Relaxed structures: YScN2

Biaxial strain was applied to YScN2 in the (0001) plane. Positive strain is tensile. Indices refer to the conventional cell of the ordered crystal (P3m1). On the cubic axes of the simpler crystal in which Sc and Y aren't told apart, (0001) is of the type {111}. The atoms and the rest of the lattice relaxed, so that the only stress is the imposed one.

YScN2 (P3m1), relaxed in PBEsol (VASP):
{"group": "P3m1", "cell": {"a": 3.303, "c": 16.168}, "sites": [["N", "1a", 0, 0, 0.2514], ["N", "1a", 0, 0, 0.7615], ["N", "1b", "1/3", "2/3", 0.4085], ["N", "1b", "1/3", "2/3", 0.9183], ["N", "1c", "2/3", "1/3", 0.0752], ["N", "1c", "2/3", "1/3", 0.585], ["Sc", "1a", 0, 0, 0.9965], ["Sc", "1c", "2/3", "1/3", 0.33], ["Sc", "1c", "2/3", "1/3", 0.8402], ["Y", "1a", 0, 0, 0.4966], ["Y", "1b", "1/3", "2/3", 0.1633], ["Y", "1b", "1/3", "2/3", 0.6735]]}

YScN2 (P3m1), -1% biaxial strain in the (0001) plane, relaxed in PBEsol (VASP):
{"group": "P3m1", "cell": {"a": 3.27, "c": 16.247}, "sites": [["N", "1a", 0, 0, 0.2515], ["N", "1a", 0, 0, 0.7616], ["N", "1b", "1/3", "2/3", 0.4084], ["N", "1b", "1/3", "2/3", 0.9183], ["N", "1c", "2/3", "1/3", 0.0751], ["N", "1c", "2/3", "1/3", 0.585], ["Sc", "1a", 0, 0, 0.9965], ["Sc", "1c", "2/3", "1/3", 0.33], ["Sc", "1c", "2/3", "1/3", 0.8402], ["Y", "1a", 0, 0, 0.4965], ["Y", "1b", "1/3", "2/3", 0.1633], ["Y", "1b", "1/3", "2/3", 0.6735]]}

YScN2 (P3m1), +1% biaxial strain in the (0001) plane, relaxed in PBEsol (VASP):
{"group": "P3m1", "cell": {"a": 3.336, "c": 16.089}, "sites": [["N", "1a", 0, 0, 0.2513], ["N", "1a", 0, 0, 0.7613], ["N", "1b", "1/3", "2/3", 0.4087], ["N", "1b", "1/3", "2/3", 0.9183], ["N", "1c", "2/3", "1/3", 0.0753], ["N", "1c", "2/3", "1/3", 0.585], ["Sc", "1a", 0, 0, 0.9965], ["Sc", "1c", "2/3", "1/3", 0.33], ["Sc", "1c", "2/3", "1/3", 0.8402], ["Y", "1a", 0, 0, 0.4966], ["Y", "1b", "1/3", "2/3", 0.1633], ["Y", "1b", "1/3", "2/3", 0.6735]]}

YScN2 (P3m1), +2% biaxial strain in the (0001) plane, relaxed in PBEsol (VASP):
{"group": "P3m1", "cell": {"a": 3.369, "c": 16.009}, "sites": [["N", "1a", 0, 0, 0.2512], ["N", "1a", 0, 0, 0.7612], ["N", "1b", "1/3", "2/3", 0.4088], ["N", "1b", "1/3", "2/3", 0.9183], ["N", "1c", "2/3", "1/3", 0.0754], ["N", "1c", "2/3", "1/3", 0.585], ["Sc", "1a", 0, 0, 0.9965], ["Sc", "1c", "2/3", "1/3", 0.33], ["Sc", "1c", "2/3", "1/3", 0.8401], ["Y", "1a", 0, 0, 0.4966], ["Y", "1b", "1/3", "2/3", 0.1633], ["Y", "1b", "1/3", "2/3", 0.6735]]}

YScN2 (P3m1), +2% biaxial strain in the (0001) plane, other dimensions held, relaxed in PBEsol (VASP):
{"group": "P3m1", "cell": {"a": 3.369, "c": 16.168}, "sites": [["N", "1a", 0, 0, 0.2512], ["N", "1a", 0, 0, 0.761], ["N", "1b", "1/3", "2/3", 0.4089], ["N", "1b", "1/3", "2/3", 0.9183], ["N", "1c", "2/3", "1/3", 0.0755], ["N", "1c", "2/3", "1/3", 0.585], ["Sc", "1a", 0, 0, 0.9966], ["Sc", "1c", "2/3", "1/3", 0.33], ["Sc", "1c", "2/3", "1/3", 0.84], ["Y", "1a", 0, 0, 0.4966], ["Y", "1b", "1/3", "2/3", 0.1633], ["Y", "1b", "1/3", "2/3", 0.6734]]}
